Relaxed structures: Mo2Se3Te

One point defect at a time was put into Mo2Se3Te: Mo vacancy (next to 3 Se and 3 Te); Te vacancy; Te interstitial. The perfect cell has 24 atoms. Its lattice was held, and the atoms relaxed.

A neutral Mo vacancy (next to 3 Se and 3 Te) in Mo2Se3Te (P3m1), 24-atom cell, spin-polarized, relaxed in r2SCAN+D3(BJ) (VASP):
{"group": "P3m1", "cell": {"a": 6.717, "c": 13.269}, "sites": [["Mo", "1c", "2/3", "1/3", 0.742], ["Mo", "3d", 0.0015, 0.5007, 0.2694], ["Mo", "3d", 0.1667, 0.3334, 0.7432], ["Se", "1a", 0, 0, 0.6199], ["Se", "1a", 0, 0, 0.8667], ["Se", "1c", "2/3", "1/3", 0.3897], ["Se", "3d", 0.0014, 0.5007, 0.6191], ["Se", "3d", 0.1586, 0.3172, 0.3792], ["Se", "3d", 0.5005, 0.0011, 0.8664], ["Te", "1c", "2/3", "1/3", 0.1277], ["Te", "3d", 0.1656, 0.3311, 0.1205]]}

A neutral Te vacancy in Mo2Se3Te (P3m1), 24-atom cell, relaxed in r2SCAN+D3(BJ) (VASP):
{"group": "P3m1", "cell": {"a": 6.717, "c": 13.269}, "sites": [["Mo", "1a", 0, 0, 0.7459], ["Mo", "1b", "1/3", "2/3", 0.2607], ["Mo", "3d", 0.3167, 0.1584, 0.2608], ["Mo", "3d", 0.5001, 0.0001, 0.7465], ["Se", "1a", 0, 0, 0.3875], ["Se", "1b", "1/3", "2/3", 0.6228], ["Se", "1b", "1/3", "2/3", 0.8698], ["Se", "3d", 0.3323, 0.1662, 0.8698], ["Se", "3d", 0.3338, 0.1669, 0.6227], ["Se", "3d", 0.5037, 0.0074, 0.3805], ["Te", "3d", 0.0011, 0.5005, 0.1194]]}

A neutral Te interstitial in Mo2Se3Te (P3m1), 24-atom cell, relaxed in r2SCAN+D3(BJ) (VASP) (doubtful: the cells may differ in a second way, such as a distortion that only some of them made, so their differences needn't come from the stated change):
25
Lattice="3.3583 -5.8168 0 3.3583 5.8168 0 0 0 13.269" pbc="T T T"
Te 2.544 3.34 1.945
Te 2.564 -2.455 1.98
Te 4.214 0.403 1.98
Te 0.952 0.381 2.354
Mo 4.229 2.367 3.844
Mo 4.231 -3.361 3.909
Mo 5.832 -0.587 3.909
Mo 2.652 -0.601 3.981
Se 2.527 -2.521 5.511
Se 0.861 0.433 5.457
Se 4.253 0.468 5.511
Se 2.57 3.325 5.49
Se 4.146 -1.463 7.985
Se 2.452 1.411 7.966
Se 5.849 1.432 7.981
Se 4.169 4.384 7.966
Mo 4.098 2.443 9.507
Mo 4.19 -3.379 9.579
Mo 2.482 -0.502 9.627
Mo 5.828 -0.543 9.579
Se 5.755 1.486 11.006
Se 2.503 1.467 11.225
Se 4.145 4.312 11.225
Se 4.166 -1.474 11.274
Te 3.464 -4.947 13.219

A neutral Te interstitial in Mo2Se3Te (P3m1), 24-atom cell, relaxed in PBE+D3(BJ) (VASP) (doubtful: the cells may differ in a second way, such as a distortion that only some of them made, so their differences needn't come from the stated change):
25
Lattice="3.3314 -5.7701 0 3.3314 5.7701 0 0 0 12.9626" pbc="T T T"
Te 2.553 -2.443 1.836
Te 4.192 0.395 1.836
Te 2.534 3.307 1.797
Te 0.973 0.362 2.328
Mo 4.201 2.344 3.743
Mo 4.202 -3.3 3.817
Mo 5.758 -0.604 3.817
Mo 2.686 -0.627 3.894
Se 0.864 0.424 5.347
Se 2.505 -2.513 5.438
Se 4.229 0.472 5.438
Se 2.561 3.291 5.415
Se 2.411 1.397 7.737
Se 4.126 4.369 7.737
Se 4.105 -1.447 7.76
Se 5.796 1.424 7.763
Mo 4.036 2.44 9.274
Mo 4.148 -3.341 9.371
Mo 2.456 -0.494 9.419
Mo 5.767 -0.537 9.371
Se 5.661 1.501 10.779
Se 2.478 1.465 11.034
Se 4.101 4.277 11.034
Se 4.123 -1.457 11.097
Te 3.481 -4.934 12.911
